Relaxed structures: GaAl3O6

In GaAl3O6, every Al atom was replaced by Sc or In. Each began in the structure of GaAl3O6, and the atoms and the lattice relaxed within its symmetry.

GaAl3O6 (R-3), relaxed in PBE:
{"group": "R-3", "cell": {"a": 4.926, "c": 13.692}, "sites": [["Al", "3b", 0, 0, 0.5], ["Al", "6c", 0, 0, 0.3078], ["Ga", "3a", 0, 0, 0], ["O", "18f", 0.0007, 0.6987, 0.4089]]}

GaSc3O6 (R-3), relaxed in PBE:
{"group": "R-3", "cell": {"a": 5.296, "c": 14.765}, "sites": [["Ga", "3a", 0, 0, 0], ["O", "18f", 0.0154, 0.3797, 0.2612], ["Sc", "3b", 0, 0, 0.5], ["Sc", "6c", 0, 0, 0.2983]]}

GaIn3O6 (R-3), relaxed in PBE:
{"group": "R-3", "cell": {"a": 5.435, "c": 15.161}, "sites": [["Ga", "3a", 0, 0, 0], ["In", "3b", 0, 0, 0.5], ["In", "6c", 0, 0, 0.2958], ["O", "18f", 0.0057, 0.6254, 0.2614]]}

GaIn3O6 (R-3), relaxed in r2SCAN:
{"group": "R-3", "cell": {"a": 5.368, "c": 14.894}, "sites": [["Ga", "3a", 0, 0, 0], ["In", "3b", 0, 0, 0.5], ["In", "6c", 0, 0, 0.2944], ["O", "18f", 0.005, 0.6239, 0.2613]]}
